Relaxed structures: Ca3PBr3

In Ca3PBr3, a fraction x of the Br atoms was replaced by Cl. Every composition used one cell of 7 atoms with 3 of these sites, and the atoms and the lattice relaxed.

Ca3PBr3 (Pm-3m), relaxed in HSE06 (VASP):
{"group": "Pm-3m", "cell": {"a": 5.883}, "sites": [["Br", "3d", 0, 0, 0.5], ["Ca", "3c", 0, 0.5, 0.5], ["P", "1b", 0.5, 0.5, 0.5]]}

Ca3PBr3 (Pm-3m), relaxed in PBEsol (VASP):
{"group": "Pm-3m", "cell": {"a": 5.804}, "sites": [["Br", "3d", 0, 0, 0.5], ["Ca", "3c", 0, 0.5, 0.5], ["P", "1b", 0.5, 0.5, 0.5]]}

Ca3PBr3 (Pm-3m), relaxed in LDA (GPAW):
{"group": "Pm-3m", "cell": {"a": 5.722}, "sites": [["Br", "3d", 0, 0, 0.5], ["Ca", "3c", 0, 0.5, 0.5], ["P", "1b", 0.5, 0.5, 0.5]]}

Ca3PBr3 (Pm-3m), relaxed in mBEEF (VASP):
{"group": "Pm-3m", "cell": {"a": 5.925}, "sites": [["Br", "3d", 0, 0, 0.5], ["Ca", "3c", 0, 0.5, 0.5], ["P", "1b", 0.5, 0.5, 0.5]]}

Ca3PBr3 (Pm-3m), relaxed in LAK (VASP):
{"group": "Pm-3m", "cell": {"a": 5.895}, "sites": [["Br", "3d", 0, 0, 0.5], ["Ca", "3c", 0, 0.5, 0.5], ["P", "1b", 0.5, 0.5, 0.5]]}

Ca3PBr3 (Pm-3m), relaxed in LC-ωPBE (VASP):
{"group": "Pm-3m", "cell": {"a": 5.861}, "sites": [["Br", "3d", 0, 0, 0.5], ["Ca", "3c", 0, 0.5, 0.5], ["P", "1b", 0.5, 0.5, 0.5]]}

Ca3PBr3 (Pm-3m), relaxed in vdW-DF2 (SIESTA):
{"group": "Pm-3m", "cell": {"a": 5.979}, "sites": [["Br", "3d", 0, 0, 0.5], ["Ca", "3c", 0, 0.5, 0.5], ["P", "1b", 0.5, 0.5, 0.5]]}

Ca3PBr2Cl (P4/mmm), relaxed in PBEsol (VASP):
{"group": "P4/mmm", "cell": {"a": 5.711, "c": 5.822}, "sites": [["Br", "2f", 0, 0.5, 0], ["Ca", "1c", 0.5, 0.5, 0], ["Ca", "2e", 0, 0.5, 0.5], ["Cl", "1b", 0, 0, 0.5], ["P", "1d", 0.5, 0.5, 0.5]]}

Ca3PBr2Cl (P4/mmm), relaxed in r2SCAN (VASP):
{"group": "P4/mmm", "cell": {"a": 5.775, "c": 5.889}, "sites": [["Br", "2f", 0, 0.5, 0], ["Ca", "1c", 0.5, 0.5, 0], ["Ca", "2e", 0, 0.5, 0.5], ["Cl", "1b", 0, 0, 0.5], ["P", "1d", 0.5, 0.5, 0.5]]}

Ca3PBr2Cl (P4/mmm), relaxed in LDA (GPAW):
{"group": "P4/mmm", "cell": {"a": 5.63, "c": 5.736}, "sites": [["Br", "2f", 0, 0.5, 0], ["Ca", "1c", 0.5, 0.5, 0], ["Ca", "2e", 0, 0.5, 0.5], ["Cl", "1b", 0, 0, 0.5], ["P", "1d", 0.5, 0.5, 0.5]]}

Ca3PBr2Cl (P4/mmm), relaxed in mBEEF (VASP):
{"group": "P4/mmm", "cell": {"a": 5.824, "c": 5.948}, "sites": [["Br", "2f", 0, 0.5, 0], ["Ca", "1c", 0.5, 0.5, 0], ["Ca", "2e", 0, 0.5, 0.5], ["Cl", "1b", 0, 0, 0.5], ["P", "1d", 0.5, 0.5, 0.5]]}

Ca3PBr2Cl (P4/mmm), relaxed in LAK (VASP):
{"group": "P4/mmm", "cell": {"a": 5.795, "c": 5.913}, "sites": [["Br", "2f", 0, 0.5, 0], ["Ca", "1c", 0.5, 0.5, 0], ["Ca", "2e", 0, 0.5, 0.5], ["Cl", "1b", 0, 0, 0.5], ["P", "1d", 0.5, 0.5, 0.5]]}

Ca3PBr2Cl (P4/mmm), relaxed in LC-ωPBE (VASP):
{"group": "P4/mmm", "cell": {"a": 5.769, "c": 5.885}, "sites": [["Br", "2f", 0, 0.5, 0], ["Ca", "1c", 0.5, 0.5, 0], ["Ca", "2e", 0, 0.5, 0.5], ["Cl", "1b", 0, 0, 0.5], ["P", "1d", 0.5, 0.5, 0.5]]}

Ca3PBr2Cl (P4/mmm), relaxed in vdW-DF2 (SIESTA):
{"group": "P4/mmm", "cell": {"a": 5.869, "c": 6.002}, "sites": [["Br", "2f", 0, 0.5, 0], ["Ca", "1c", 0.5, 0.5, 0], ["Ca", "2e", 0, 0.5, 0.5], ["Cl", "1b", 0, 0, 0.5], ["P", "1d", 0.5, 0.5, 0.5]]}

Ca3PBrCl2 (P4/mmm), relaxed in PBEsol (VASP):
{"group": "P4/mmm", "cell": {"a": 5.731, "c": 5.604}, "sites": [["Br", "1b", 0, 0, 0.5], ["Ca", "1c", 0.5, 0.5, 0], ["Ca", "2e", 0, 0.5, 0.5], ["Cl", "2f", 0, 0.5, 0], ["P", "1d", 0.5, 0.5, 0.5]]}

Ca3PBrCl2 (P4/mmm), relaxed in r2SCAN (VASP):
{"group": "P4/mmm", "cell": {"a": 5.795, "c": 5.665}, "sites": [["Br", "1b", 0, 0, 0.5], ["Ca", "1c", 0.5, 0.5, 0], ["Ca", "2e", 0, 0.5, 0.5], ["Cl", "2f", 0, 0.5, 0], ["P", "1d", 0.5, 0.5, 0.5]]}

Ca3PBrCl2 (P4/mmm), relaxed in LAK (VASP):
{"group": "P4/mmm", "cell": {"a": 5.816, "c": 5.678}, "sites": [["Br", "1b", 0, 0, 0.5], ["Ca", "1c", 0.5, 0.5, 0], ["Ca", "2e", 0, 0.5, 0.5], ["Cl", "2f", 0, 0.5, 0], ["P", "1d", 0.5, 0.5, 0.5]]}

Ca3PBrCl2 (P4/mmm), relaxed in LC-ωPBE (VASP):
{"group": "P4/mmm", "cell": {"a": 5.791, "c": 5.66}, "sites": [["Br", "1b", 0, 0, 0.5], ["Ca", "1c", 0.5, 0.5, 0], ["Ca", "2e", 0, 0.5, 0.5], ["Cl", "2f", 0, 0.5, 0], ["P", "1d", 0.5, 0.5, 0.5]]}

Ca3PBrCl2 (P4/mmm), relaxed in vdW-DF2 (SIESTA):
{"group": "P4/mmm", "cell": {"a": 5.894, "c": 5.743}, "sites": [["Br", "1b", 0, 0, 0.5], ["Ca", "1c", 0.5, 0.5, 0], ["Ca", "2e", 0, 0.5, 0.5], ["Cl", "2f", 0, 0.5, 0], ["P", "1d", 0.5, 0.5, 0.5]]}

Ca3PCl3 (Pm-3m), relaxed in HSE06 (VASP):
{"group": "Pm-3m", "cell": {"a": 5.701}, "sites": [["Ca", "3c", 0, 0.5, 0.5], ["Cl", "3d", 0, 0, 0.5], ["P", "1b", 0.5, 0.5, 0.5]]}

Ca3PCl3 (Pm-3m), relaxed in LDA (GPAW):
{"group": "Pm-3m", "cell": {"a": 5.543}, "sites": [["Ca", "3c", 0, 0.5, 0.5], ["Cl", "3d", 0, 0, 0.5], ["P", "1b", 0.5, 0.5, 0.5]]}

Ca3PCl3 (Pm-3m), relaxed in mBEEF (VASP):
{"group": "Pm-3m", "cell": {"a": 5.736}, "sites": [["Ca", "3c", 0, 0.5, 0.5], ["Cl", "3d", 0, 0, 0.5], ["P", "1b", 0.5, 0.5, 0.5]]}

Ca3PCl3 (Pm-3m), relaxed in LAK (VASP):
{"group": "Pm-3m", "cell": {"a": 5.701}, "sites": [["Ca", "3c", 0, 0.5, 0.5], ["Cl", "3d", 0, 0, 0.5], ["P", "1b", 0.5, 0.5, 0.5]]}

Ca3PCl3 (Pm-3m), relaxed in LC-ωPBE (VASP):
{"group": "Pm-3m", "cell": {"a": 5.685}, "sites": [["Ca", "3c", 0, 0.5, 0.5], ["Cl", "3d", 0, 0, 0.5], ["P", "1b", 0.5, 0.5, 0.5]]}

Ca3PCl3 (Pm-3m), relaxed in vdW-DF2 (SIESTA):
{"group": "Pm-3m", "cell": {"a": 5.771}, "sites": [["Ca", "3c", 0, 0.5, 0.5], ["Cl", "3d", 0, 0, 0.5], ["P", "1b", 0.5, 0.5, 0.5]]}
